Relaxed structures: InGaPSb

Films of InGaPSb with (11-20) faces were cut to different thicknesses. Each has the bulk's composition, and bare surfaces. Indices refer to the conventional cell of the ordered crystal (R3m). The in-plane lattice was held at the bulk's, and all atoms relaxed.

InGaPSb (R3m), relaxed in PBE (VASP):
{"group": "R3m", "cell": {"a": 4.287, "c": 21.421}, "sites": [["Ga", "3a", 0, 0, 0.9927], ["In", "3a", 0, 0, 0.5095], ["P", "3a", 0, 0, 0.6294], ["Sb", "3a", 0, 0, 0.1184]]}

The (11-20) surface of InGaPSb (R3m), 4.3 Å film, relaxed in PBE (VASP):
8
Lattice="7.5572 -0.0001 0 -2.4313 7.0152 0 0 0 15.1432" pbc="T T F"
Sb 1.03 4.442 5.951
P 6.191 1.09 6.623
Ga -1.074 3.371 7.25
In 1.608 6.881 7.311
In 2.823 3.373 7.832
Ga -2.29 6.879 7.893
P 4.975 4.598 8.52
Sb 2.245 0.934 9.192

The (11-20) surface of InGaPSb (R3m), 6.4 Å film, relaxed in PBE (VASP):
12
Lattice="7.5572 -0.0001 0 -2.4313 7.0152 0 0 0 17.2863" pbc="T T F"
Sb 1.227 4.22 6.022
P 6.394 0.993 6.534
In 1.646 6.924 6.748
Ga -1.121 3.339 7.052
Ga 7.235 0.122 8.643
Sb 2.263 0.937 8.643
In 2.458 3.764 8.643
P 5.003 4.563 8.643
Ga -1.121 3.339 10.235
In 1.646 6.924 10.539
P 6.394 0.993 10.752
Sb 1.227 4.22 11.265

The (11-20) surface of InGaPSb (R3m), 8.6 Å film, relaxed in PBE (VASP):
16
Lattice="7.5572 -0.0001 0 -2.4313 7.0152 0 0 0 19.4295" pbc="T T F"
Sb 1.167 4.256 5.846
P 6.395 0.979 6.696
In 1.662 6.838 6.916
Ga -1.025 3.341 7.177
In 2.599 3.665 8.276
Ga 7.317 0.045 8.703
P 5.048 4.518 8.668
Sb 2.334 0.91 8.805
Sb 1.118 4.418 10.624
Ga 6.101 3.552 10.726
P 6.264 1.01 10.761
In 3.815 0.158 11.154
Ga -2.24 6.849 12.253
In 2.878 3.331 12.513
P 5.179 4.486 12.734
Sb 2.382 0.748 13.584
